In2Mn4O9 (C2/m)

The starting structure is that of Tl2Ti4O9 (C2/m), with Ti replaced by Mn, and Tl replaced by In.

VASP relaxed the atoms and the lattice in PBE+U, with PBE PAW potentials (O, Mn_pv, In_d), a 520 eV cutoff, Gaussian smearing of 0.05 eV, U = 3.9 eV on Mn d and 6×6×2 k-points along the computed cell's own vectors. r2SCAN was run once at that geometry, with no U, from the same starting spins. The spins are collinear and spin–orbit coupling is left out, so no moment has an orbital part. An atom's moment is the part within a sphere round it, so the atoms' moments needn't add up to the cell's. In a test, such moments on V to Ni lay typically 0.2 to 0.4 μB from measured ordered moments. In a test, a search of spin orders like the one below ended with antiparallel spins for three in four known antiferromagnets, and with parallel ones for seven in eight ferromagnets.

Computing times, on virtual CPUs of a shared Intel Xeon server
Method | k-points | Work | Runs | Total CPU time
PBE+U (VASP) | 6×6×2 | 1 cell of 30 atoms, relaxed | 5 | 9.1 h
r2SCAN (VASP) | 6×6×2 | 1 cell of 30 atoms, fixed geometry | 1 | 4.3 h
A total includes any relaxation, mostly from another method's geometry, and further runs for band edges, spin states, other properties or references, whose cells and meshes can differ.

A machine-learned potential finds that the relaxed structure, once disturbed, distorts and gains about 162 meV per atom or more. The atoms moved far, or the cell changed much in shape, as it relaxed. So its bonds may not be those of the starting structure. The PBE+U formation energy is against the pure elements, each relaxed by the same method but with no U on Mn. It includes the fitted corrections of Wang et al. (2021) that the Materials Project uses: −0.687 eV for each O and −1.668 eV for each Mn. In a test on known compounds, such values lay typically 0.05 eV per atom from measured enthalpies, and over 0.18 in one case of ten. It doesn't show whether the crystal is stable against other compounds.

Net spin moment of the 30-atom cell: PBE+U gives 30.00 μB, r2SCAN gives 30.00 μB
Formation energy: PBE+U gives −1.734 eV/atom
Volume: PBE+U gives 12.58 Å³ per atom

In PBE+U the state given has parallel spins, and a gap at the computed k-points. Its spins started with sizes of 5 μB on Mn. The crystal was first relaxed from a start with parallel spins, and two other patterns of signs were then tried at that geometry. The first state is the one given. The nearest other had antiparallel spins that don't cancel, with a net moment of 2.00 μB for this cell, and lay 14 meV per atom of Mn above it. An order that wasn't tried may lie lower. The relaxation kept the symmetry of the atoms and their starting spins. Any distortions of under 0.02 Å were then averaged out.

The crystal is monoclinic, C2/m (No. 12), with a = 17.440 Å, b = 3.629 Å, c = 13.026 Å, β = 113.8°. These and the sites are of the conventional cell, and the computed one has 30 atoms.

Element | Site | Position | Spin moment in PBE+U (μB) | Spin moment in r2SCAN (μB)
O | 4i | 0.7581, 0, 0.1448 | −0.01 | 0.06
O | 4i | 0.3077, 0, 0.3546 | −0.03 | 0.03
O | 4i | 0.3691, 0, 0.1757 | −0.04 | 0.02
O | 4i | 0.2745, 0, 0.5924 | −0.06 | 0.00
O | 4i | 0.0692, 0, 0.6453 | −0.07 | −0.03
O | 4i | 0.0058, 0, 0.7917 | −0.07 | 0.01
O | 4i | 0.1026, 0, 0.4204 | 0.00 | 0.05
O | 4i | 0.1466, 0, 0.1896 | −0.03 | 0.03
O | 4i | 0.8609, 0, 0.0059 | −0.06 | 0.01
Mn | 4i | 0.2499, 0, 0.1673 | 3.81 | 3.66
Mn | 4i | 0.1595, 0, 0.5983 | 3.90 | 3.75
Mn | 4i | 0.1194, 0, 0.8442 | 3.21 | 2.96
Mn | 4i | 0.1959, 0, 0.3723 | 3.90 | 3.77
In | 4i | 0.5892, 0, 0.0641 | 0.03 | 0.04
In | 4i | 0.5083, 0, 0.3330 | 0.05 | 0.05